Crystal record: MgCdWGeO6 (R3)

This crystal was built from Zn2SnGeO6 (R3; itself made from ZnSnO3 by substitution) by replacing Zn by Mg, then replacing 50% of the Mg by Cd in an ordered pattern, then replacing Sn by Hf, then replacing Hf by W.

r2SCAN: meta-GGA DFT (VASP), gave the structure
HSE06@PBE: hybrid DFT (GPAW), at the r2SCAN geometry
PBEsol: plane-wave DFT (VASP), relaxed for itself

Computing times, on virtual CPUs of a shared server
Method | k-points | One run
r2SCAN (VASP) | 6×6×6 | not given
r2SCAN (GPAW) | 6×6×6 | 6.9 min on 8 CPUs
PBEsol (VASP) | 6×6×6 | not given
mBJ (VASP) | 6×6×6 | not given
HSE06@PBE (GPAW) | 3×3×3 | 3.3 min on 2 CPUs
One run is the wall time to compute the 10-atom cell from scratch, at fixed geometry with those k-points, plus any analysis of its bands, orbitals and charges, which differs between methods.

Spin-orbit coupling is left out of the properties listed below, though the crystal holds W.

Trigonal, R3 (No. 146, hexagonal axes), with a = 5.384 Å, c = 14.840 Å
O 9b (0.0363, 0.2986, 0.0975), 9b (0.3497, 0.2922, 0.2743)
Cd 3a (0, 0, 0.7063)
Mg 3a (0, 0, 0.2009)
Ge 3a (0, 0, 0.4827)
W 3a (0, 0, 0.9976)

Mg has 6 O at 2.06 to 2.16 Å; Cd has 6 O at 2.26 to 2.53 Å; Ge has 3 O at 1.98 Å.

Property | r2SCAN | HSE06@PBE | PBEsol
Band gap (eV) | 1.87 | 2.77 | 1.58
Formation energy (eV/atom) | −1.996 | n/a | −1.884
Volume per atom (Å³) | 12.42 | n/a | 12.32
Harmonic-mean electron mass (m_e) | 1.205 | n/a | 1.112
Harmonic-mean hole mass (m_e) | 1.88 | n/a | 1.59

In r2SCAN the gap is indirect; the valence edge is mainly O p and Ge s; the conduction edge is mainly W d. mBJ in the program VASP disagrees on the harmonic-mean electron mass, giving 1.877 m_e.

At 0 K, the machine-learned potential PET-OMat-S finds no imaginary vibration in a supercell of 80 atoms.